Relaxed structures: Au4Cu

One point defect at a time was put into Au4Cu: Cu vacancy; Au-on-Cu antisite; H interstitial. The perfect cell has 30 atoms. Its lattice was held, and the atoms relaxed.

Au4Cu (C2/m), relaxed in r2SCAN:
{"group": "C2/m", "cell": {"a": 9.384, "b": 3.741, "c": 6.635, "beta": 135.0}, "sites": [["Au", "4i", 0.0938, 0.5, 0.805], ["Au", "4i", 0.2107, 0, 0.6169], ["Cu", "2a", 0, 0, 0]]}

Au4Cu (C2/m), relaxed in PBEsol:
{"group": "C2/m", "cell": {"a": 9.073, "b": 3.891, "c": 6.416, "beta": 135.0}, "sites": [["Au", "4i", 0.0991, 0.5, 0.8055], ["Au", "4i", 0.2061, 0, 0.6069], ["Cu", "2a", 0, 0, 0]]}

Au4Cu (C2/m), relaxed in r2SCAN+SOC:
{"group": "C2/m", "cell": {"a": 9.136, "b": 3.91, "c": 6.46, "beta": 135.0}, "sites": [["Au", "4i", 0.0989, 0.5, 0.8059], ["Au", "4i", 0.2063, 0, 0.6072], ["Cu", "2a", 0, 0, 0]]}

A neutral Cu vacancy in Au4Cu (C2/m), 30-atom cell, relaxed in r2SCAN:
{"group": "C2/m", "cell": {"a": 9.384, "b": 11.222, "c": 9.384, "beta": 90.0}, "sites": [["Au", "4i", 0.0987, 0, 0.3088], ["Au", "4i", 0.0991, 0.5, 0.8092], ["Au", "4i", 0.1915, 0, 0.6012], ["Au", "4i", 0.1919, 0.5, 0.0978], ["Au", "8j", 0.095, 0.1644, 0.8114], ["Au", "8j", 0.0967, 0.3327, 0.3075], ["Au", "8j", 0.1915, 0.3336, 0.5967], ["Au", "8j", 0.1922, 0.1666, 0.0976], ["Cu", "2d", 0, 0.5, 0.5], ["Cu", "4g", 0, 0.3323, 0], ["Cu", "4h", 0, 0.1663, 0.5]]}

A neutral Cu vacancy in Au4Cu (C2/m), 30-atom cell, relaxed in PBEsol:
{"group": "C2/m", "cell": {"a": 9.073, "b": 11.672, "c": 9.073, "beta": 90.0}, "sites": [["Au", "4i", 0.0986, 0, 0.3037], ["Au", "4i", 0.099, 0.5, 0.8041], ["Au", "4i", 0.1957, 0, 0.6005], ["Au", "4i", 0.1963, 0.5, 0.0971], ["Au", "8j", 0.0956, 0.1653, 0.8055], ["Au", "8j", 0.0975, 0.3329, 0.3024], ["Au", "8j", 0.1958, 0.3337, 0.5965], ["Au", "8j", 0.1968, 0.1665, 0.0972], ["Cu", "2d", 0, 0.5, 0.5], ["Cu", "4g", 0, 0.3323, 0], ["Cu", "4h", 0, 0.1662, 0.5]]}

A neutral Cu vacancy in Au4Cu (C2/m), 30-atom cell, relaxed in r2SCAN+SOC:
{"group": "C2/m", "cell": {"a": 9.136, "b": 11.73, "c": 9.136, "beta": 90.0}, "sites": [["Au", "4i", 0.0986, 0, 0.3039], ["Au", "4i", 0.099, 0.5, 0.8045], ["Au", "4i", 0.1952, 0, 0.6007], ["Au", "4i", 0.1961, 0.5, 0.097], ["Au", "8j", 0.0953, 0.1652, 0.8059], ["Au", "8j", 0.0972, 0.3328, 0.3026], ["Au", "8j", 0.1955, 0.3338, 0.5961], ["Au", "8j", 0.1967, 0.1665, 0.0971], ["Cu", "2d", 0, 0.5, 0.5], ["Cu", "4g", 0, 0.332, 0], ["Cu", "4h", 0, 0.1662, 0.5]]}

A neutral Au-on-Cu antisite in Au4Cu (C2/m), 30-atom cell, relaxed in r2SCAN:
{"group": "C2/m", "cell": {"a": 9.384, "b": 11.222, "c": 9.384, "beta": 90.0}, "sites": [["Au", "2a", 0, 0, 0], ["Au", "4i", 0.0975, 0.5, 0.8083], ["Au", "4i", 0.0979, 0, 0.3099], ["Au", "4i", 0.1904, 0.5, 0.0971], ["Au", "4i", 0.1909, 0, 0.5975], ["Au", "8j", 0.0978, 0.3351, 0.3096], ["Au", "8j", 0.0983, 0.1701, 0.8019], ["Au", "8j", 0.1923, 0.3346, 0.5963], ["Au", "8j", 0.1954, 0.1703, 0.1002], ["Cu", "2d", 0, 0.5, 0.5], ["Cu", "4g", 0, 0.3332, 0], ["Cu", "4h", 0, 0.1676, 0.5]]}

A neutral Au-on-Cu antisite in Au4Cu (C2/m), 30-atom cell, relaxed in PBEsol:
{"group": "C2/m", "cell": {"a": 9.073, "b": 11.672, "c": 9.073, "beta": 90.0}, "sites": [["Au", "2a", 0, 0, 0], ["Au", "4i", 0.0973, 0, 0.3076], ["Au", "4i", 0.0986, 0.5, 0.8024], ["Au", "4i", 0.1924, 0.5, 0.0971], ["Au", "4i", 0.1975, 0, 0.5983], ["Au", "8j", 0.0966, 0.3341, 0.3043], ["Au", "8j", 0.0984, 0.1689, 0.7989], ["Au", "8j", 0.1971, 0.3338, 0.5961], ["Au", "8j", 0.1993, 0.169, 0.0992], ["Cu", "2d", 0, 0.5, 0.5], ["Cu", "4g", 0, 0.3329, 0], ["Cu", "4h", 0, 0.1673, 0.5]]}

A neutral Au-on-Cu antisite in Au4Cu (C2/m), 30-atom cell, relaxed in r2SCAN+SOC:
{"group": "C2/m", "cell": {"a": 9.136, "b": 11.73, "c": 9.136, "beta": 90.0}, "sites": [["Au", "2a", 0, 0, 0], ["Au", "4i", 0.0972, 0, 0.3078], ["Au", "4i", 0.0984, 0.5, 0.8024], ["Au", "4i", 0.1919, 0.5, 0.0969], ["Au", "4i", 0.1973, 0, 0.598], ["Au", "8j", 0.0965, 0.3342, 0.3045], ["Au", "8j", 0.0983, 0.169, 0.7988], ["Au", "8j", 0.1968, 0.3338, 0.596], ["Au", "8j", 0.1993, 0.1691, 0.099], ["Cu", "2d", 0, 0.5, 0.5], ["Cu", "4g", 0, 0.333, 0], ["Cu", "4h", 0, 0.1672, 0.5]]}

A neutral H interstitial in Au4Cu (C2/m), 30-atom cell, relaxed in r2SCAN:
31
Lattice="-3.3176 3.3176 -5.6109 3.3176 -3.3176 -5.6109 -6.6352 -6.6352 0" pbc="T T T"
Au -5.981 -4.77 -9.379
Cu -3.286 -3.383 -9.379
Au -0.62 -1.992 -9.391
Au -8.082 -3.905 -7.575
Au -3.909 -5.302 -7.502
Au -1.378 -3.994 -7.49
Au -5.197 -2.753 -7.526
Au 1.41 -2.714 -7.502
Au -2.661 -1.459 -7.516
Cu 0.078 -0.15 -7.544
H -7.234 -5.407 -6.705
Au -7.235 -1.953 -5.662
Au -4.699 -0.675 -5.668
Au -4.696 -7.299 -5.594
Au -1.89 -6.052 -5.612
Au 0.641 -4.759 -5.631
Au -5.916 -4.716 -5.589
Cu -3.293 -3.356 -5.636
Au -0.604 -1.978 -5.622
Au -1.956 0.551 -5.612
Au -8.017 -3.984 -3.795
Au 1.425 -2.751 -3.761
Au -5.218 -2.704 -3.768
Au -2.68 -1.442 -3.762
Cu -0.024 -0.027 -3.768
Au -3.887 -5.235 -3.749
Au -1.362 -3.973 -3.749
Au -6.011 -4.72 -1.897
Cu -3.301 -3.333 -1.89
Au -0.623 -1.948 -1.895
Cu -0.001 -0.025 -0.029

A neutral H interstitial in Au4Cu (C2/m), 30-atom cell, relaxed in PBEsol:
31
Lattice="-3.2078 3.2078 -5.836 3.2078 -3.2078 -5.836 -6.4155 -6.4155 0" pbc="T T T"
Au -0.631 -1.954 -9.76
Au -5.762 -4.567 -9.745
Cu -3.194 -3.251 -9.749
Au -7.793 -3.8 -7.862
Cu 0.082 -0.161 -7.865
Au -3.819 -5.133 -7.806
Au -1.296 -3.89 -7.799
Au -5.071 -2.614 -7.812
Au 1.357 -2.618 -7.812
Au -2.546 -1.379 -7.805
H -6.99 -5.242 -6.975
Au 0.657 -4.573 -5.861
Cu -3.175 -3.241 -5.86
Au -7.045 -1.912 -5.871
Au -0.607 -1.939 -5.856
Au -4.526 -0.685 -5.874
Cu -3.207 3.182 -5.858
Au -4.509 -7.091 -5.843
Au -1.863 -5.81 -5.849
Au -5.698 -4.531 -5.823
Au -1.913 0.569 -5.833
Au -3.798 -5.095 -3.909
Au -7.724 -3.881 -3.941
Au -1.281 -3.884 -3.907
Au -5.079 -2.583 -3.915
Au 1.354 -2.622 -3.91
Au -2.554 -1.38 -3.914
Cu -0.001 -0.036 -3.929
Au -5.776 -4.525 -1.978
Cu -3.194 -3.237 -1.968
Au -0.631 -1.934 -1.969

A neutral H interstitial in Au4Cu (C2/m), 30-atom cell, relaxed in r2SCAN+SOC:
31
Lattice="-3.2302 3.2302 -5.865 3.2302 -3.2302 -5.865 -6.4603 -6.4603 0" pbc="T T T"
Au -5.799 -4.601 -9.8
Cu -3.215 -3.276 -9.799
Au -0.637 -1.961 -9.809
Au -7.851 -3.83 -7.908
Au -5.099 -2.636 -7.853
Au 1.366 -2.632 -7.852
Cu 0.077 -0.15 -7.902
Au -3.844 -5.171 -7.846
Au -1.31 -3.916 -7.84
Au -2.563 -1.39 -7.846
H -7.046 -5.272 -6.98
Au -4.544 -7.141 -5.875
Au -1.869 -5.853 -5.881
Au 0.66 -4.607 -5.892
Cu -3.198 -3.266 -5.891
Au -0.614 -1.952 -5.888
Au -7.089 -1.926 -5.904
Au -4.559 -0.689 -5.905
Au -1.931 0.57 -5.854
Au -5.729 -4.564 -5.846
Au -7.784 -3.905 -3.958
Au -3.818 -5.131 -3.928
Au -1.293 -3.911 -3.927
Au -5.11 -2.603 -3.935
Au 1.364 -2.639 -3.935
Au -2.571 -1.392 -3.933
Cu -0.003 -0.04 -3.948
Au -5.814 -4.564 -1.988
Cu -3.213 -3.261 -1.98
Au -0.638 -1.942 -1.979
Cu 0 -0.024 -0.026
